Relaxed structures: Ru2PtNi

Films of Ru2PtNi with (010) faces were cut to different thicknesses. Each has the bulk's composition, and bare surfaces. Indices refer to the conventional cell of the ordered crystal (Cm). The in-plane lattice was held at the bulk's, and all atoms relaxed.

The (010) surface of Ru2PtNi (Cm), 4.0 Å film, relaxed in PBEsol (Quantum ESPRESSO):
12
Lattice="4.5869 0.0006 0 -1.5284 8.6103 0 0 0 15.6536" pbc="T T F"
Pt 2.273 6.423 6.5
Ru 0.692 2.216 6.62
Ru -0.686 4.301 6.646
Ni 0.775 8.584 6.639
Ru 0.077 0.021 7.827
Pt 2.982 2.117 7.827
Ni 1.557 4.314 7.827
Ru -0.017 6.469 7.827
Ru 0.692 2.216 9.034
Ru -0.686 4.301 9.008
Ni 0.775 8.584 9.015
Pt 2.273 6.423 9.153

The (010) surface of Ru2PtNi (Cm), 5.3 Å film, relaxed in PBEsol (Quantum ESPRESSO):
16
Lattice="4.5869 0.0006 0 -1.5284 8.6103 0 0 0 16.9805" pbc="T T F"
Pt 2.262 6.412 6.507
Ni 0.78 8.542 6.654
Ru 0.698 2.231 6.759
Ru -0.679 4.337 6.826
Pt 2.982 2.099 7.692
Ru -0.001 6.529 7.709
Ru -1.494 8.576 7.674
Ni 1.571 4.327 7.819
Ni 2.335 0.022 9.161
Ru 0.763 2.224 9.272
Ru -0.73 4.271 9.306
Pt 2.218 6.405 9.288
Ru 0.085 0.032 10.154
Ru -0.066 6.536 10.222
Ni 1.544 4.237 10.326
Pt 3.026 2.107 10.473

The (010) surface of Ru2PtNi (Cm), 6.6 Å film, relaxed in PBEsol (Quantum ESPRESSO):
20
Lattice="4.5869 0.0006 0 -1.5284 8.6103 0 0 0 18.3073" pbc="T T F"
Pt 2.231 6.412 6.541
Ru 0.732 2.203 6.617
Ru -0.678 4.346 6.67
Ni 0.788 8.567 6.721
Pt 3.016 2.147 7.712
Ru 0.082 0.025 7.836
Ni 1.532 4.274 7.825
Ru -0.047 6.486 7.811
Ni 2.317 0.026 9.154
Ru 0.738 2.147 9.154
Ru -0.711 4.268 9.154
Pt 2.226 6.442 9.154
Ru 0.082 0.025 10.472
Ni 1.532 4.274 10.482
Ru -0.047 6.486 10.496
Pt 3.016 2.147 10.595
Ru -0.678 4.346 11.637
Ni 0.788 8.567 11.586
Ru 0.732 2.203 11.69
Pt 2.231 6.412 11.766

The (010) surface of Ru2PtNi (Cm), 8.0 Å film, relaxed in PBEsol (Quantum ESPRESSO):
24
Lattice="4.5869 0.0006 0 -1.5284 8.6103 0 0 0 19.6341" pbc="T T F"
Pt 2.249 6.412 6.499
Ru 0.72 2.223 6.64
Ru -0.695 4.325 6.711
Ni 0.802 8.562 6.736
Ru 0.07 0.024 7.777
Pt 3.006 2.137 7.771
Ru -0.035 6.477 7.774
Ni 1.538 4.293 7.857
Pt 2.245 6.455 9.127
Ru 0.732 2.151 9.156
Ru -0.683 4.309 9.197
Ni 0.757 8.602 9.199
Ru 0.081 0.004 10.438
Ni 1.521 4.297 10.435
Pt 3.009 2.15 10.507
Ru -0.032 6.456 10.478
Ni 0.774 8.599 11.777
Ru 0.729 2.171 11.86
Ru -0.694 4.33 11.857
Pt 2.242 6.442 11.864
Ru 0.069 0.02 12.923
Ni 1.566 4.257 12.898
Ru -0.044 6.528 12.994
Pt 3.014 2.107 13.135
